Relaxed structures: Ga2TeS4

In Ga2TeS4, every Ga atom was replaced by Al or In. Each began in the structure of Ga2TeS4, and the atoms and the lattice relaxed within its symmetry.

Ga2TeS4 (C2/m), relaxed in HSE06+D3 (VASP):
{"group": "C2/m", "cell": {"a": 12.267, "b": 3.707, "c": 9.355, "beta": 126.13}, "sites": [["Ga", "4i", 0.1232, 0.5, 0.398], ["S", "4i", 0.0731, 0.5, 0.8658], ["S", "4i", 0.1755, 0, 0.5795], ["Te", "2a", 0, 0, 0]]}

Ga2TeS4 (C2/m), relaxed in vdW-DF2 (VASP):
{"group": "C2/m", "cell": {"a": 12.299, "b": 3.872, "c": 9.698, "beta": 125.23}, "sites": [["Ga", "4i", 0.1191, 0.5, 0.3994], ["S", "4i", 0.0764, 0.5, 0.8638], ["S", "4i", 0.1727, 0, 0.5779], ["Te", "2a", 0, 0, 0]]}

Ga2TeS4 (C2/m), relaxed in LDA (GPAW):
{"group": "C2/m", "cell": {"a": 11.511, "b": 3.703, "c": 8.775, "beta": 125.05}, "sites": [["Ga", "4i", 0.1178, 0.5, 0.4015], ["S", "4i", 0.0917, 0.5, 0.8743], ["S", "4i", 0.1768, 0, 0.5958], ["Te", "2a", 0, 0, 0]]}

Ga2TeS4 (C2/m), relaxed in r2SCAN+D3(BJ)-ATM+SOC (our DFT code):
{"group": "C2/m", "cell": {"a": 11.957, "b": 3.728, "c": 9.187, "beta": 125.58}, "sites": [["Ga", "4i", 0.1209, 0.5, 0.4002], ["S", "4i", 0.0797, 0.5, 0.8655], ["S", "4i", 0.1755, 0, 0.5839], ["Te", "2a", 0, 0, 0]]}

Ga2TeS4 (C2/m), relaxed in rev-vdW-DF2 (CP2K):
{"group": "C2/m", "cell": {"a": 11.773, "b": 3.775, "c": 9.038, "beta": 125.16}, "sites": [["Ga", "4i", 0.1169, 0.5, 0.4046], ["S", "4i", 0.0886, 0.5, 0.8683], ["S", "4i", 0.1794, 0, 0.5954], ["Te", "2a", 0, 0, 0]]}

Al2TeS4 (C2/m), relaxed in rVV10 (our DFT code):
{"group": "C2/m", "cell": {"a": 12.042, "b": 3.776, "c": 9.098, "beta": 125.59}, "sites": [["Al", "4i", 0.1239, 0.5, 0.4004], ["S", "4i", 0.081, 0.5, 0.862], ["S", "4i", 0.1746, 0, 0.5813], ["Te", "2a", 0, 0, 0]]}

Al2TeS4 (C2/m), relaxed in r2SCAN+D3(BJ) (our DFT code):
{"group": "C2/m", "cell": {"a": 12.111, "b": 3.726, "c": 8.94, "beta": 125.99}, "sites": [["Al", "4i", 0.1262, 0.5, 0.3998], ["S", "4i", 0.079, 0.5, 0.8632], ["S", "4i", 0.1758, 0, 0.5822], ["Te", "2a", 0, 0, 0]]}

Al2TeS4 (C2/m), relaxed in r2SCAN+D3(BJ)-ATM+SOC (our DFT code):
{"group": "C2/m", "cell": {"a": 12.187, "b": 3.73, "c": 9.011, "beta": 126.13}, "sites": [["Al", "4i", 0.1267, 0.5, 0.3999], ["S", "4i", 0.0773, 0.5, 0.8622], ["S", "4i", 0.176, 0, 0.581], ["Te", "2a", 0, 0, 0]]}

Al2TeS4 (C2/m), relaxed in rev-vdW-DF2 (CP2K):
{"group": "C2/m", "cell": {"a": 11.993, "b": 3.757, "c": 8.92, "beta": 125.81}, "sites": [["Al", "4i", 0.1236, 0.5, 0.4], ["S", "4i", 0.0852, 0.5, 0.8639], ["S", "4i", 0.1766, 0, 0.5862], ["Te", "2a", 0, 0, 0]]}

In2TeS4 (C2/m), relaxed in vdW-DF2 (VASP):
{"group": "C2/m", "cell": {"a": 12.631, "b": 4.054, "c": 9.908, "beta": 124.17}, "sites": [["In", "4i", 0.1079, 0.5, 0.3922], ["S", "4i", 0.0893, 0.5, 0.8886], ["S", "4i", 0.172, 0, 0.5869], ["Te", "2a", 0, 0, 0]]}

In2TeS4 (C2/m), relaxed in LDA (GPAW):
{"group": "C2/m", "cell": {"a": 11.766, "b": 3.85, "c": 8.89, "beta": 123.55}, "sites": [["In", "4i", 0.107, 0.5, 0.3919], ["S", "4i", 0.1037, 0.5, 0.8977], ["S", "4i", 0.1745, 0, 0.6027], ["Te", "2a", 0, 0, 0]]}

In2TeS4 (C2/m), relaxed in r2SCAN+D3(BJ)-ATM+SOC (our DFT code):
{"group": "C2/m", "cell": {"a": 12.234, "b": 3.906, "c": 9.281, "beta": 123.84}, "sites": [["In", "4i", 0.1103, 0.5, 0.3912], ["S", "4i", 0.0933, 0.5, 0.8904], ["S", "4i", 0.1732, 0, 0.5929], ["Te", "2a", 0, 0, 0]]}

In2TeS4 (C2/m), relaxed in rev-vdW-DF2 (CP2K):
{"group": "C2/m", "cell": {"a": 12.119, "b": 3.947, "c": 9.178, "beta": 123.68}, "sites": [["In", "4i", 0.1075, 0.5, 0.3937], ["S", "4i", 0.1014, 0.5, 0.8941], ["S", "4i", 0.176, 0, 0.6024], ["Te", "2a", 0, 0, 0]]}

Al2TeS4 (C2/m), held on the lattice of Ga2TeS4, relaxed in HSE06+D3 (VASP):
{"group": "C2/m", "cell": {"a": 12.274, "b": 3.708, "c": 9.361, "beta": 126.18}, "sites": [["Al", "4i", 0.1275, 0.5, 0.3962], ["S", "4i", 0.0703, 0.5, 0.8622], ["S", "4i", 0.1711, 0, 0.57], ["Te", "2a", 0, 0, 0]]}

Al2TeS4 (C2/m), held on the lattice of Ga2TeS4, relaxed in rVV10 (our DFT code):
{"group": "C2/m", "cell": {"a": 11.851, "b": 3.792, "c": 9.212, "beta": 124.96}, "sites": [["Al", "4i", 0.1227, 0.5, 0.3991], ["S", "4i", 0.0806, 0.5, 0.8611], ["S", "4i", 0.1705, 0, 0.5759], ["Te", "2a", 0, 0, 0]]}

Al2TeS4 (C2/m), held on the lattice of Ga2TeS4, relaxed in r2SCAN+D3(BJ) (our DFT code):
{"group": "C2/m", "cell": {"a": 11.882, "b": 3.724, "c": 9.118, "beta": 125.43}, "sites": [["Al", "4i", 0.1244, 0.5, 0.398], ["S", "4i", 0.079, 0.5, 0.8628], ["S", "4i", 0.171, 0, 0.5757], ["Te", "2a", 0, 0, 0]]}

Al2TeS4 (C2/m), held on the lattice of Ga2TeS4, relaxed in r2SCAN+D3(BJ)-ATM+SOC (our DFT code):
{"group": "C2/m", "cell": {"a": 11.957, "b": 3.728, "c": 9.186, "beta": 125.58}, "sites": [["Al", "4i", 0.1249, 0.5, 0.3982], ["S", "4i", 0.0773, 0.5, 0.8619], ["S", "4i", 0.1712, 0, 0.5747], ["Te", "2a", 0, 0, 0]]}

Al2TeS4 (C2/m), held on the lattice of Ga2TeS4, relaxed in rev-vdW-DF2 (CP2K):
{"group": "C2/m", "cell": {"a": 11.773, "b": 3.775, "c": 9.036, "beta": 125.15}, "sites": [["Al", "4i", 0.1221, 0.5, 0.3986], ["S", "4i", 0.0853, 0.5, 0.8634], ["S", "4i", 0.1723, 0, 0.5805], ["Te", "2a", 0, 0, 0]]}
